Trigonal Hf3VC2Si2 from first principles

This crystal was derived from Hf3NbC2Si2 (P3m1; itself made from Ti3NbAl2C2 by substitution) by replacing Nb by V.

Method
The geometry is from r2SCAN (our DFT code, 500 eV cutoff) under symmetry constraints. Single-point runs followed with the hybrid HSE06 (our DFT code) and PBEsol+SOC (VASP). Values from PBEsol (our DFT code) follow a separate relaxation.

Computing times, on virtual CPUs of a shared AMD EPYC server
Method | k-points | One run
r2SCAN (our DFT code) | 14×14×3 | 83 s on 2 CPUs
PBEsol (our DFT code) | 14×14×3 | 1.7 min on 1 CPU
PBEsol+SOC (VASP) | 14×14×3 | not given
r2SCAN+rVV10 (our DFT code) | 14×14×3 | 1.8 min on 1 CPU
HSE06 (our DFT code) | 11×11×3 | 2.3 min on 12 CPUs
HISS (our DFT code) | 11×11×3 | 2.4 min on 12 CPUs
PBEsol+DMFT (w2dynamics) | 14×14×4 | not given
One run is the wall time to compute the 8-atom cell from scratch, at fixed geometry with those k-points, plus any analysis of its bands, orbitals and charges, which differs between methods. DMFT's k-points and times are for primitive cells, which can have fewer atoms, and one run covers its bands and all the iterations of its loop.

r2SCAN tends to overstate a metal's moments. The formation energy's elemental references include diamond-cubic C. HSE06 tends to make a metal's bands too wide and its moments too large, so a GGA is often nearer to measurement. The density of states is a broadened average over interpolated bands, and can be 20% or more from the value at the Fermi level itself. The spins were started parallel, and another order may lie lower.

Properties
Property | r2SCAN | HSE06 | PBEsol | PBEsol+SOC
Formation energy (eV/atom) | −0.753 | n/a | −0.748 | n/a
Spin moment per atom (μB) | 0.09 | 0.13 | 0.05 | 0.05
Volume per atom (Å³) | 14.43 | n/a | 14.11 | n/a
Bulk modulus (GPa) | n/a | n/a | 180 | n/a
Density of states at E_F (states/eV per atom) | 0.35 | 0.25 | 0.48 | 0.49
Shear modulus (GPa) | n/a | n/a | 114 | n/a

It has no band gap in r2SCAN, and the states at the Fermi level are mainly Hf d and V d. It has none in HSE06 or HISS either. Dynamical mean-field theory (PBEsol+DMFT in w2dynamics; U = 4.9 eV and J = 0.64 eV on V d) describes the paramagnet at 600 K. Such results depend on U and J. The paramagnet is a Fermi liquid. It has a mass enhancement of 1.2 and no large unscreened d moment.

Stability
At 0 K, PBEsol finds no imaginary vibration at the zone centre.

Structure
The crystal is trigonal (P3m1). Its primitive cell in extended XYZ format, in Å:
8
Lattice="3.2076 0 0 -1.6038 2.7779 0 0 0 12.9544" pbc="T T T"
C 0 1.852 6.269
C 0 1.852 0.073
Si 0 0 9.652
Si 1.604 0.926 3.446
V 0 0 5.234
Hf 1.604 0.926 7.554
Hf 1.604 0.926 11.744
Hf 0 0 1.368